Relaxed structures: SnSSe

One point defect at a time was put into SnSSe: Se vacancy (site 1 of 2); S-on-Sn antisite (next to 6 Se); Sn interstitial. The perfect cell has 24 atoms. Its lattice was held, and the atoms relaxed.

A neutral Se vacancy (site 1 of 2) in SnSSe (P3m1), 24-atom cell, spin-polarized, relaxed in r2SCAN+rVV10 (VASP):
23
Lattice="3.7466 -6.4893 0 -7.4932 0 0 0 0 -12.2111" pbc="T T T"
Sn -3.726 -6.298 -10.918
Sn -5.442 -3.325 -10.918
Sn -3.751 -0.004 -10.664
Sn -1.623 -3.102 -10.18
Se 1.883 -5.404 -9.119
Se -2.028 -5.657 -9.049
Se -4.038 -2.176 -9.049
S -3.789 -4.353 -6.038
S -0.054 -4.35 -6.044
S -5.689 -1.123 -6.02
S -1.92 -1.119 -6.044
Sn -1.924 -5.438 -4.599
Sn 1.827 -5.436 -4.611
Sn -3.797 -2.195 -4.599
Sn -0.046 -2.192 -4.58
S -1.909 -3.267 -3.164
S 1.834 -3.288 -3.157
S -3.79 -0.027 -3.171
S -0.056 -0.015 -3.157
Se -5.61 -1.077 -0.142
Se 0.062 -4.311 -0.036
Se -3.368 -4.11 -0.049
Se -1.828 -1.038 -0.036

A neutral Se vacancy (site 1 of 2) in SnSSe (P3m1), 24-atom cell, spin-polarized, relaxed in rev-vdW-DF2 (VASP):
23
Lattice="3.7747 -6.538 0 -7.5494 0 0 0 0 -11.9914" pbc="T T T"
Sn -3.755 -6.351 -10.722
Sn -5.489 -3.348 -10.722
Sn -3.78 -0.005 -10.473
Sn -1.662 -3.14 -10.017
Se 1.904 -5.44 -8.905
Se -2.039 -5.7 -8.828
Se -4.067 -2.187 -8.828
S -3.81 -4.381 -5.971
S -0.051 -4.383 -5.98
S -1.932 -1.124 -5.98
S -5.732 -1.132 -5.949
Sn -1.936 -5.478 -4.508
Sn 1.844 -5.475 -4.529
Sn -3.823 -2.21 -4.508
Sn -0.043 -2.206 -4.485
S -1.916 -3.288 -3.052
S -3.813 -0.024 -3.063
S 1.857 -3.322 -3.043
S -0.059 -0.003 -3.043
Se -5.658 -1.089 -0.196
Se 0.05 -4.341 -0.094
Se -3.395 -4.141 -0.099
Se -1.846 -1.057 -0.094

A neutral S-on-Sn antisite (next to 6 Se) in SnSSe (P3m1), 24-atom cell, relaxed in r2SCAN+rVV10 (VASP):
{"group": "P3m1", "cell": {"a": 7.493, "c": 12.211}, "sites": [["S", "1a", 0, 0, 0.4929], ["S", "1b", "1/3", "2/3", 0.2575], ["S", "1b", "1/3", "2/3", 0.8751], ["S", "3d", 0.3334, 0.1667, 0.257], ["S", "3d", 0.5001, 0.0002, 0.4926], ["Se", "1a", 0, 0, 0.0053], ["Se", "1c", "2/3", "1/3", 0.7453], ["Se", "3d", 0.0127, 0.5063, 0.0032], ["Se", "3d", 0.1728, 0.3456, 0.7469], ["Sn", "1c", "2/3", "1/3", 0.3748], ["Sn", "3d", 0.1668, 0.3337, 0.3748], ["Sn", "3d", 0.3333, 0.1666, 0.8751]]}

A neutral S-on-Sn antisite (next to 6 Se) in SnSSe (P3m1), 24-atom cell, relaxed in rev-vdW-DF2 (VASP):
{"group": "P3m1", "cell": {"a": 7.549, "c": 11.991}, "sites": [["S", "1a", 0, 0, 0.2532], ["S", "1a", 0, 0, 0.8755], ["S", "1c", "2/3", "1/3", 0.4965], ["S", "3d", 0.167, 0.3339, 0.4957], ["S", "3d", 0.5, 0, 0.2523], ["Se", "1b", "1/3", "2/3", 0.7421], ["Se", "1c", "2/3", "1/3", 0.0104], ["Se", "3d", 0.1594, 0.3188, 0.0082], ["Se", "3d", 0.3198, 0.1599, 0.7434], ["Sn", "1b", "1/3", "2/3", 0.3736], ["Sn", "3d", 0.3329, 0.1665, 0.3741], ["Sn", "3d", 0.5, 0, 0.876]]}

A neutral Sn interstitial in SnSSe (P3m1), 24-atom cell, relaxed in r2SCAN+rVV10 (VASP):
{"group": "P3m1", "cell": {"a": 7.493, "c": 12.211}, "sites": [["S", "1b", "1/3", "2/3", 0.4827], ["S", "1c", "2/3", "1/3", 0.2494], ["S", "3d", 0.1719, 0.3437, 0.2428], ["S", "3d", 0.3345, 0.1673, 0.4835], ["Se", "1a", 0, 0, 0.7543], ["Se", "1b", "1/3", "2/3", 0.0166], ["Se", "3d", 0.0136, 0.5068, 0.7506], ["Se", "3d", 0.3312, 0.1656, 0.0218], ["Sn", "1a", 0, 0, 0.3505], ["Sn", "1c", "2/3", "1/3", 0.6157], ["Sn", "1c", "2/3", "1/3", 0.8954], ["Sn", "3d", 0.0041, 0.502, 0.3626], ["Sn", "3d", 0.1635, 0.3271, 0.8899]]}

A neutral Sn interstitial in SnSSe (P3m1), 24-atom cell, relaxed in rev-vdW-DF2 (VASP):
{"group": "P3m1", "cell": {"a": 7.549, "c": 11.991}, "sites": [["S", "1a", 0, 0, 0.2458], ["S", "1c", "2/3", "1/3", 0.486], ["S", "3d", 0.1679, 0.3358, 0.4862], ["S", "3d", 0.5046, 0.0092, 0.2383], ["Se", "1b", "1/3", "2/3", 0.7496], ["Se", "1c", "2/3", "1/3", 0.0199], ["Se", "3d", 0.1684, 0.3368, 0.0279], ["Se", "3d", 0.3544, 0.1772, 0.745], ["Sn", "1a", 0, 0, 0.6183], ["Sn", "1a", 0, 0, 0.8984], ["Sn", "1b", "1/3", "2/3", 0.3486], ["Sn", "3d", 0.0081, 0.504, 0.8906], ["Sn", "3d", 0.3376, 0.1688, 0.3624]]}
